Relaxed structures: TaW5Mo2

Biaxial strain was applied to TaW5Mo2 in the (010) plane. Positive strain is tensile. Indices refer to the conventional cell of the ordered crystal (Pm). The atoms and the rest of the lattice relaxed, so that the only stress is the imposed one.

TaW5Mo2 (Pm), -2% biaxial strain in the (010) plane, relaxed in PBEsol:
{"group": "Pm", "cell": {"a": 2.687, "b": 4.547, "c": 10.153, "beta": 94.93}, "sites": [["Mo", "1b", 0.376, 0.5, 0.1244], ["Mo", "1b", 0.6212, 0.5, 0.8776], ["Ta", "1b", 0.8725, 0.5, 0.6259], ["W", "1a", 0.2555, 0, 0.7521], ["W", "1a", 0.4963, 0, 0.4984], ["W", "1a", 0.7489, 0, 0.2483], ["W", "1a", 0.9999, 0, 0.0011], ["W", "1b", 0.1297, 0.5, 0.3722]]}

TaW5Mo2 (Pm), -1% biaxial strain in the (010) plane, relaxed in PBEsol:
{"group": "Pm", "cell": {"a": 2.715, "b": 4.506, "c": 10.256, "beta": 94.93}, "sites": [["Mo", "1b", 0.3757, 0.5, 0.1245], ["Mo", "1b", 0.6214, 0.5, 0.8776], ["Ta", "1b", 0.8728, 0.5, 0.6258], ["W", "1a", 0.2558, 0, 0.7525], ["W", "1a", 0.4961, 0, 0.4981], ["W", "1a", 0.7491, 0, 0.2482], ["W", "1a", 0.9997, 0, 0.0012], ["W", "1b", 0.1294, 0.5, 0.3721]]}

TaW5Mo2 (Pm), +1% biaxial strain in the (010) plane, relaxed in PBEsol:
{"group": "Pm", "cell": {"a": 2.77, "b": 4.427, "c": 10.463, "beta": 94.93}, "sites": [["Mo", "1b", 0.3749, 0.5, 0.1246], ["Mo", "1b", 0.6221, 0.5, 0.8778], ["Ta", "1b", 0.8735, 0.5, 0.6256], ["W", "1a", 0.2569, 0, 0.7532], ["W", "1a", 0.4955, 0, 0.4975], ["W", "1a", 0.7491, 0, 0.2479], ["W", "1a", 0.9992, 0, 0.0015], ["W", "1b", 0.1287, 0.5, 0.372]]}

TaW5Mo2 (Pm), +2% biaxial strain in the (010) plane, relaxed in PBEsol:
{"group": "Pm", "cell": {"a": 2.797, "b": 4.39, "c": 10.567, "beta": 94.93}, "sites": [["Mo", "1b", 0.3745, 0.5, 0.1246], ["Mo", "1b", 0.6225, 0.5, 0.8779], ["Ta", "1b", 0.8739, 0.5, 0.6256], ["W", "1a", 0.2578, 0, 0.7536], ["W", "1a", 0.495, 0, 0.4971], ["W", "1a", 0.749, 0, 0.2477], ["W", "1a", 0.9991, 0, 0.0017], ["W", "1b", 0.1282, 0.5, 0.3718]]}

TaW5Mo2 (Pm), +2% biaxial strain in the (010) plane, other dimensions held, relaxed in PBEsol:
{"group": "Pm", "cell": {"a": 2.797, "b": 4.465, "c": 10.567, "beta": 94.93}, "sites": [["Mo", "1b", 0.3748, 0.5, 0.1247], ["Mo", "1b", 0.6221, 0.5, 0.8779], ["Ta", "1b", 0.8736, 0.5, 0.6255], ["W", "1a", 0.2574, 0, 0.7533], ["W", "1a", 0.4949, 0, 0.4972], ["W", "1a", 0.7494, 0, 0.2478], ["W", "1a", 0.9991, 0, 0.0017], ["W", "1b", 0.1287, 0.5, 0.3718]]}
